Relaxed structures: AgGaBr2I2

In AgGaBr2I2, a fraction x of the Ga atoms was replaced by In. Every composition used one cell of 12 atoms with 2 of these sites, and the atoms and the lattice relaxed.

Ag2InGaBr4I4 (P1), relaxed in PBEsol (our DFT code):
12
Lattice="3.2585 -2.9101 5.6875 -3.0077 3.3204 5.7161 -6.1618 -6.2065 0.0061" pbc="T T T"
Ga -2.973 0.125 2.818
In -2.955 -6.071 2.885
Br -1.524 -1.121 4.207
I -4.66 -4.515 4.327
Ag -2.925 -2.876 5.706
Ag -3.059 3.215 5.715
I -7.418 -4.53 7.139
I -1.066 -4.405 7.052
Br 1.62 -1.393 7.145
Br -4.494 -1.258 7.161
I -1.35 -1.404 9.904
Br -4.437 -4.084 10.144

AgInBr2I2 (P1), relaxed in r2SCAN (our DFT code):
12
Lattice="3.3038 -2.9525 5.9946 -3.0409 3.3371 6.0028 -6.2503 -6.2771 0.0169" pbc="T T T"
In -3.031 0.121 3.005
I -4.682 -4.643 4.518
Br -1.48 -1.241 4.502
Ag -2.993 -2.957 6.008
Ag -3.04 3.326 6.004
I -7.508 -4.556 7.496
I -1.211 -4.562 7.483
Br -4.577 -1.331 7.542
Br 1.72 -1.337 7.53
In -6.025 -2.826 9.012
Br -4.474 -4.187 10.51
I -1.426 -1.312 10.508

AgInBr2I2 (P1), relaxed in PBEsol (our DFT code):
12
Lattice="3.2591 -2.8947 5.8758 -2.9903 3.2937 5.8893 -6.1438 -6.1633 0" pbc="T T T"
In -2.984 0.133 2.943
I -4.638 -4.532 4.428
Br -1.439 -1.207 4.459
Ag -2.947 -2.918 5.887
Ag -3 3.258 5.893
I -7.371 -4.486 7.3
I -1.174 -4.499 7.293
Br -4.408 -7.441 7.357
Br -4.461 -1.265 7.364
In -5.921 -2.749 8.825
Br -4.377 -4.089 10.342
I -1.432 -1.251 10.311

AgInBr2I2 (P1), relaxed in MS0 (VASP):
12
Lattice="3.3385 -2.9899 5.9902 -3.0954 3.4048 6.0233 -6.3131 -6.3565 0.0154" pbc="T T T"
In -3.065 0.132 3.018
I -4.685 -4.67 4.491
Br -1.557 -1.238 4.545
Ag -3.067 -3.033 6.033
Ag -3.127 3.343 6.042
I -7.599 -4.527 7.485
I -1.226 -4.546 7.461
Br 1.748 -1.387 7.533
Br -4.625 -1.368 7.557
In -6.1 -2.839 9.032
I -1.407 -1.284 10.49
Br -4.592 -4.209 10.56
